Relaxed structures: W3MoO12

Biaxial strain was applied to W3MoO12 in the (001) plane. Positive strain is tensile. The atoms and the rest of the lattice relaxed, so that the only stress is the imposed one.

W3MoO12 (P4), -1.5% biaxial strain in the (001) plane, relaxed in PBE (doubtful):
{"group": "P4", "cell": {"a": 5.212, "c": 8.19}, "sites": [["Mo", "1b", 0.5, 0.5, 0.7907], ["O", "1a", 0, 0, 0.4977], ["O", "1a", 0, 0, 0.9975], ["O", "1b", 0.5, 0.5, 0.0006], ["O", "1b", 0.5, 0.5, 0.5021], ["O", "4d", 0.2031, 0.7028, 0.2493], ["O", "4d", 0.2036, 0.2971, 0.7507], ["W", "1a", 0, 0, 0.2103], ["W", "1a", 0, 0, 0.7108], ["W", "1b", 0.5, 0.5, 0.2904]]}

W3MoO12 (P4), -0.75% biaxial strain in the (001) plane, relaxed in PBE (doubtful):
{"group": "P4", "cell": {"a": 5.252, "c": 8.152}, "sites": [["Mo", "1b", 0.5, 0.5, 0.7893], ["O", "1a", 0, 0, 0.4979], ["O", "1a", 0, 0, 0.9977], ["O", "1b", 0.5, 0.5, 0.0004], ["O", "1b", 0.5, 0.5, 0.5018], ["O", "4d", 0.2104, 0.7101, 0.2493], ["O", "4d", 0.2111, 0.2896, 0.7507], ["W", "1a", 0, 0, 0.2118], ["W", "1a", 0, 0, 0.7122], ["W", "1b", 0.5, 0.5, 0.289]]}

W3MoO12 (P4), +0.75% biaxial strain in the (001) plane, relaxed in PBE (doubtful):
{"group": "P4", "cell": {"a": 5.331, "c": 8.101}, "sites": [["Mo", "1b", 0.5, 0.5, 0.7871], ["O", "1a", 0, 0, 0.4985], ["O", "1a", 0, 0, 0.9983], ["O", "1b", 0.5, 0.5, 0.5011], ["O", "1b", 0.5, 0.5, 0.9998], ["O", "4d", 0.2369, 0.7366, 0.2493], ["O", "4d", 0.2391, 0.2615, 0.7507], ["W", "1a", 0, 0, 0.2141], ["W", "1a", 0, 0, 0.7145], ["W", "1b", 0.5, 0.5, 0.2867]]}

W3MoO12 (P4), +1.5% biaxial strain in the (001) plane, relaxed in PBE (doubtful):
{"group": "P4", "cell": {"a": 5.371, "c": 8.041}, "sites": [["Mo", "1b", 0.5, 0.5, 0.7845], ["O", "1a", 0, 0, 0.4989], ["O", "1a", 0, 0, 0.9987], ["O", "1b", 0.5, 0.5, 0.5007], ["O", "1b", 0.5, 0.5, 0.9993], ["O", "4d", 0.2498, 0.7496, 0.2493], ["O", "4d", 0.2501, 0.7495, 0.7507], ["W", "1a", 0, 0, 0.2167], ["W", "1a", 0, 0, 0.7171], ["W", "1b", 0.5, 0.5, 0.2842]]}

W3MoO12 (P4), +1.5% biaxial strain in the (001) plane, other dimensions held, relaxed in PBE (doubtful):
{"group": "P4mm", "cell": {"a": 5.371, "c": 8.122}, "sites": [["Mo", "1b", 0.5, 0.5, 0.7855], ["O", "1a", 0, 0, 0.0003], ["O", "1a", 0, 0, 0.5005], ["O", "1b", 0.5, 0.5, 0.4991], ["O", "1b", 0.5, 0.5, 0.9977], ["O", "4d", 0.2501, 0.2501, 0.2493], ["O", "4d", 0.2502, 0.2502, 0.7507], ["W", "1a", 0, 0, 0.2155], ["W", "1a", 0, 0, 0.716], ["W", "1b", 0.5, 0.5, 0.2852]]}
